Relaxed structures: Ga2AsSb

In Ga2AsSb, every Ga atom was replaced by Al or In. Each began in the structure of Ga2AsSb, and the atoms and the lattice relaxed within its symmetry.

Ga2AsSb (Pmm2), relaxed in r2SCAN (our DFT code):
{"group": "Pmm2", "cell": {"a": 4.179, "b": 12.565, "c": 5.868}, "sites": [["As", "1b", 0, 0.5, 0.2462], ["As", "2h", 0.5, 0.3447, 0.7483], ["Ga", "1a", 0, 0, 0.0156], ["Ga", "1d", 0.5, 0.5, 0.4856], ["Ga", "2g", 0, 0.3464, 0.9846], ["Ga", "2h", 0.5, 0.1808, 0.5169], ["Sb", "1c", 0.5, 0, 0.7513], ["Sb", "2g", 0, 0.1773, 0.2509]]}

Ga2AsSb (Pmm2), relaxed in PBEsol (our DFT code):
{"group": "Pmm2", "cell": {"a": 4.166, "b": 12.551, "c": 5.857}, "sites": [["As", "1b", 0, 0.5, 0.2463], ["As", "2h", 0.5, 0.3449, 0.7482], ["Ga", "1a", 0, 0, 0.0171], ["Ga", "1d", 0.5, 0.5, 0.4849], ["Ga", "2g", 0, 0.3467, 0.9841], ["Ga", "2h", 0.5, 0.1809, 0.5179], ["Sb", "1c", 0.5, 0, 0.7504], ["Sb", "2g", 0, 0.1775, 0.2504]]}

Ga2AsSb (Pmm2), relaxed in LDA (CP2K):
{"group": "Pmm2", "cell": {"a": 4.135, "b": 12.449, "c": 5.815}, "sites": [["As", "1b", 0, 0.5, 0.2462], ["As", "2h", 0.5, 0.3446, 0.7481], ["Ga", "1a", 0, 0, 0.0168], ["Ga", "1d", 0.5, 0.5, 0.4851], ["Ga", "2g", 0, 0.3462, 0.9845], ["Ga", "2h", 0.5, 0.1803, 0.5172], ["Sb", "1c", 0.5, 0, 0.751], ["Sb", "2g", 0, 0.1772, 0.2506]]}

In2AsSb (Pmm2), relaxed in r2SCAN (our DFT code):
{"group": "Pmm2", "cell": {"a": 4.477, "b": 13.489, "c": 6.31}, "sites": [["As", "1b", 0, 0.5, 0.2469], ["As", "2h", 0.5, 0.3446, 0.7486], ["In", "1a", 0, 0, 0.0167], ["In", "1d", 0.5, 0.5, 0.4847], ["In", "2g", 0, 0.3459, 0.9845], ["In", "2h", 0.5, 0.1801, 0.5175], ["Sb", "1c", 0.5, 0, 0.7501], ["Sb", "2g", 0, 0.1772, 0.2502]]}

In2AsSb (Pmm2), relaxed in PBEsol (our DFT code):
{"group": "Pmm2", "cell": {"a": 4.457, "b": 13.431, "c": 6.273}, "sites": [["As", "1b", 0, 0.5, 0.2473], ["As", "2h", 0.5, 0.3446, 0.7488], ["In", "1a", 0, 0, 0.0166], ["In", "1d", 0.5, 0.5, 0.4846], ["In", "2g", 0, 0.3459, 0.9846], ["In", "2h", 0.5, 0.1801, 0.5175], ["Sb", "1c", 0.5, 0, 0.7496], ["Sb", "2g", 0, 0.1771, 0.25]]}

Al2AsSb (Pmm2), held on the lattice of Ga2AsSb, relaxed in r2SCAN (our DFT code):
{"group": "Pmm2", "cell": {"a": 4.179, "b": 12.565, "c": 5.868}, "sites": [["Al", "1a", 0, 0, 0.0164], ["Al", "1d", 0.5, 0.5, 0.4849], ["Al", "2g", 0, 0.3479, 0.9833], ["Al", "2h", 0.5, 0.1821, 0.5184], ["As", "1b", 0, 0.5, 0.2479], ["As", "2h", 0.5, 0.3461, 0.7491], ["Sb", "1c", 0.5, 0, 0.7493], ["Sb", "2g", 0, 0.1787, 0.2499]]}

Al2AsSb (Pmm2), held on the lattice of Ga2AsSb, relaxed in PBEsol (our DFT code):
{"group": "Pmm2", "cell": {"a": 4.166, "b": 12.55, "c": 5.857}, "sites": [["Al", "1a", 0, 0, 0.0171], ["Al", "1d", 0.5, 0.5, 0.4844], ["Al", "2g", 0, 0.348, 0.9832], ["Al", "2h", 0.5, 0.1822, 0.5189], ["As", "1b", 0, 0.5, 0.2483], ["As", "2h", 0.5, 0.3463, 0.7492], ["Sb", "1c", 0.5, 0, 0.7487], ["Sb", "2g", 0, 0.1788, 0.2495]]}
